Relaxed structures: Ti3Ta2Ru4Cu

Biaxial strain was applied to Ti3Ta2Ru4Cu in the (001) plane. Positive strain is tensile. The atoms and the rest of the lattice relaxed, so that the only stress is the imposed one.

Ti3Ta2Ru4Cu (P4mm), -0.8% biaxial strain in the (001) plane, relaxed in PBEsol (VASP):
{"group": "P4mm", "cell": {"a": 3.031, "c": 15.735}, "sites": [["Cu", "1b", 0.5, 0.5, 0.3153], ["Ru", "1b", 0.5, 0.5, 0.0948], ["Ru", "1b", 0.5, 0.5, 0.502], ["Ru", "1b", 0.5, 0.5, 0.6975], ["Ru", "1b", 0.5, 0.5, 0.8917], ["Ta", "1a", 0, 0, 0.206], ["Ta", "1a", 0, 0, 0.9946], ["Ti", "1a", 0, 0, 0.4066], ["Ti", "1a", 0, 0, 0.5994], ["Ti", "1a", 0, 0, 0.7921]]}

Ti3Ta2Ru4Cu (P4mm), +0.8% biaxial strain in the (001) plane, relaxed in PBEsol (VASP):
{"group": "P4mm", "cell": {"a": 3.08, "c": 15.499}, "sites": [["Cu", "1b", 0.5, 0.5, 0.3146], ["Ru", "1b", 0.5, 0.5, 0.0955], ["Ru", "1b", 0.5, 0.5, 0.501], ["Ru", "1b", 0.5, 0.5, 0.6977], ["Ru", "1b", 0.5, 0.5, 0.8935], ["Ta", "1a", 0, 0, 0.206], ["Ta", "1a", 0, 0, 0.9957], ["Ti", "1a", 0, 0, 0.4048], ["Ti", "1a", 0, 0, 0.5988], ["Ti", "1a", 0, 0, 0.7924]]}

Ti3Ta2Ru4Cu (P4mm), +1.6% biaxial strain in the (001) plane, relaxed in PBEsol (VASP):
{"group": "P4mm", "cell": {"a": 3.104, "c": 15.377}, "sites": [["Cu", "1b", 0.5, 0.5, 0.3138], ["Ru", "1b", 0.5, 0.5, 0.0965], ["Ru", "1b", 0.5, 0.5, 0.5005], ["Ru", "1b", 0.5, 0.5, 0.6978], ["Ru", "1b", 0.5, 0.5, 0.8944], ["Ta", "1a", 0, 0, 0.2059], ["Ta", "1a", 0, 0, 0.9962], ["Ti", "1a", 0, 0, 0.4039], ["Ti", "1a", 0, 0, 0.5985], ["Ti", "1a", 0, 0, 0.7926]]}

Ti3Ta2Ru4Cu (P4mm), +1.6% biaxial strain in the (001) plane, other dimensions held, relaxed in PBEsol (VASP):
{"group": "P4mm", "cell": {"a": 3.104, "c": 15.615}, "sites": [["Cu", "1b", 0.5, 0.5, 0.3142], ["Ru", "1b", 0.5, 0.5, 0.0948], ["Ru", "1b", 0.5, 0.5, 0.5013], ["Ru", "1b", 0.5, 0.5, 0.6981], ["Ru", "1b", 0.5, 0.5, 0.894], ["Ta", "1a", 0, 0, 0.2053], ["Ta", "1a", 0, 0, 0.9955], ["Ti", "1a", 0, 0, 0.4053], ["Ti", "1a", 0, 0, 0.5991], ["Ti", "1a", 0, 0, 0.7925]]}
